CaMgPb2P4 (P2221)

CaMgPb2P4 was derived from MgSiP2 (I-42d) by replacing Si by Pb, then making a 2 + 2 superlattice of Mg and Ca (001) planes.

The geometry is from HSE06 (VASP, 450 eV cutoff) under symmetry constraints. Single-point runs followed with the hybrid PBE0 (VASP). Values from r2SCAN (VASP) and the machine-learned potential PET-OMAD-S+D3(BJ) follow a separate relaxation.

Computing times, on virtual CPUs of a shared Intel Xeon server
Method | k-points | One run
HSE06 (VASP) | 3×3×2 | 5.3 min on 16 CPUs
r2SCAN (VASP) | 4×4×2 | 5.8 min on 2 CPUs
PBE0 (VASP) | 3×3×1 | 3.7 min on 4 CPUs
PET-OMAD-S+D3(BJ) | n/a | under 1 s on 1 CPU
One run is the wall time to compute the 16-atom cell from scratch, at fixed geometry with those k-points, plus any analysis of its bands, orbitals and charges, which differs between methods. Semilocal runs correct the energies, forces and stresses of HSE06 (VASP) for a coarse k-mesh, and a single run's time leaves them out.

Spin-orbit coupling is left out of the properties listed below, though the crystal holds Pb. The formation energy's elemental references include orthorhombic P. PBE0 is a global hybrid on PBE. PBE0 typically makes a semiconductor's gap 0.5 eV too wide. The HSE06 k-mesh is coarse, which can put its gap about 0.05 eV off.

Orthorhombic, P2221 (No. 17), with a = 6.229 Å, b = 11.829 Å, c = 6.179 Å
Ca 2d (1/2, 0.1320, 1/4)
Mg 2c (0, 0.3826, 1/4)
Pb 2c (0, 0.1308, 3/4), 2d (1/2, 0.6199, 1/4)
P 2a (0.226, 0, 0), 2b (0.251, 1/2, 0), 4e (0.236, 0.2633, 0.511)

Ca has 4 P at 2.78 Å; Mg has 4 P at 2.60 Å.

Property | Method and value
Band gap (eV) | HSE06 gives 1.20, r2SCAN gives 0.81, PBE0 gives 1.75
Formation energy (eV/atom) | HSE06 gives −0.204, r2SCAN gives −0.262, PET-OMAD-S+D3(BJ) gives −0.037
Volume per atom (Å³) | HSE06 gives 28.46, r2SCAN gives 28.70, PET-OMAD-S+D3(BJ) gives 27.30
Harmonic-mean electron mass (m_e) | r2SCAN gives 0.163
Harmonic-mean hole mass (m_e) | r2SCAN gives 0.38

In HSE06 the gap is direct in this ordered cell; the valence edge is mainly P p; the conduction edge is mainly P s, P p and Pb s.

At 0 K, PET-OMAD-S+D3(BJ) finds a vibration that is very soft or unstable.